Crystal record: Nb2Cr6Sn (Immm)

Nb2Cr6Sn was derived from Nb8Sn (I4/mmm) by replacing 75% of the Nb by Cr in an ordered pattern.

r2SCAN: meta-GGA DFT (VASP), gave the structure
PBEsol: plane-wave DFT (Quantum ESPRESSO), relaxed for itself
PET-OMat-S: machine-learned potential, relaxed for itself

Computing times, on virtual CPUs of a shared AMD EPYC server
Method | k-points | One run
r2SCAN (VASP) | 9×9×9 | not given
r2SCAN (GPAW) | 9×9×9 | 12 min on 8 CPUs
PBEsol (Quantum ESPRESSO) | 9×9×9 | not given
PET-OMat-S | n/a | under 1 s on 1 CPU
One run is the wall time to compute the 9-atom cell from scratch, at fixed geometry with those k-points, plus any analysis of its bands, orbitals and charges, which differs between methods.

The properties listed below are for a state with no moment on Cr. The density of states is a broadened average over interpolated bands, and can be 20% or more from the value at the Fermi level itself. A review of the runs doubts the formation energy from r2SCAN (VASP), as the reference from which the result counts may be unsound.

{"space_group": "Immm (No. 71)", "abc_angstrom": [2.986, 8.959, 9.278], "angles": [90, 90, 90], "sites": [["Cr", "8l", 0, 0.329, 0.3142], ["Nb", "4g", 0, 0.3308, 0], ["Cr", "4i", 0, 0, 0.3253], ["Sn", "2a", 0, 0, 0]]}

Property | r2SCAN | PBEsol | PET-OMat-S
Formation energy (eV/atom) | 0.306 | 0.112 | 0.120
Volume per atom (Å³) | 13.79 | 13.55 | 14.08
Bulk modulus (GPa) | n/a | n/a | 179
Density of states within 0.4 eV of E_F (states/eV per atom) | 0.75 | 0.81 | n/a

It has no band gap in r2SCAN, and the states at the Fermi level are mainly Cr d.

At 0 K, PET-OMat-S finds no imaginary vibration in a supercell of 18 atoms. In r2SCAN it is unstable against its elements.